LaInSb2Te6 (Imm2)

LaInSb2Te6 was modelled from BiInSb2Te6 (Imm2; itself made from Sb2Te3 by substitution) by replacing Bi by La.

We optimised the atoms and lattice with plane-wave PBEsol, keeping the symmetry. For comparison we relaxed it with the hybrid HSE06, the machine-learned potential SevenNet-l3i5 and r2SCAN.

Computing times, on virtual CPUs of a shared AMD EPYC server
Method | k-points | One run
PBEsol | 7×7×7 | 2.7 min on 1 CPU
r2SCAN | 7×7×7 | 95 s on 2 CPUs
HSE06 | 7×7×7 | 96 s on 16 CPUs
HISS | 7×7×7 | 96 s on 16 CPUs
SevenNet-l3i5 | n/a | under 1 s on 1 CPU
One run is the wall time to compute the 10-atom cell from scratch, at fixed geometry with those k-points, plus any analysis of its bands, orbitals and charges, which differs between methods.

A machine-learned potential finds that this structure, once disturbed, distorts and gains at least 32 meV per atom. HSE06 tends to make a metal's bands too wide and its moments too large, so a GGA is often nearer to measurement. The density of states is a broadened average over interpolated bands, and can be 20% or more from the value at the Fermi level itself.

The crystal is orthorhombic (Imm2). Its primitive cell in POSCAR format:
LaInSb2Te6
1.0
-4.4071 0 0
0 6.198 0
2.2035 -3.099 -11.7912
In Sb Te La
1 2 6 1
Direct
0.0913 0.5913 0.1826
0.9029 0.4029 0.8058
0.6992 0.1992 0.3984
0.8891 0.8891 0.7781
0.1133 0.1133 0.2267
0.3121 0.3121 0.6241
0.6913 0.6913 0.3826
0.4962 0.4962 0.9924
0.5142 0.0142 0.0285
0.2904 0.7904 0.5808

At 0 K, PBEsol finds it unstable, with imaginary vibration at the zone centre (down to 37i cm⁻¹).

Property | Method and value
Formation energy (eV/atom) | PBEsol gives −0.359, HSE06 gives −0.409, SevenNet-l3i5 gives −0.398, r2SCAN gives −0.436
Volume per atom (Å³) | PBEsol gives 32.21, HSE06 gives 33.47, SevenNet-l3i5 gives 34.82, r2SCAN gives 33.89
Density of states at E_F (states/eV per atom) | PBEsol gives 0.38, HSE06 gives 0.31, r2SCAN gives 0.36
Highest phonon at Γ (cm⁻¹) | PBEsol gives 151, SevenNet-l3i5 gives 136, r2SCAN gives 147

It has no band gap in PBEsol, and the states at the Fermi level are mainly Te p and Sb p. It has none in HSE06 or HISS either.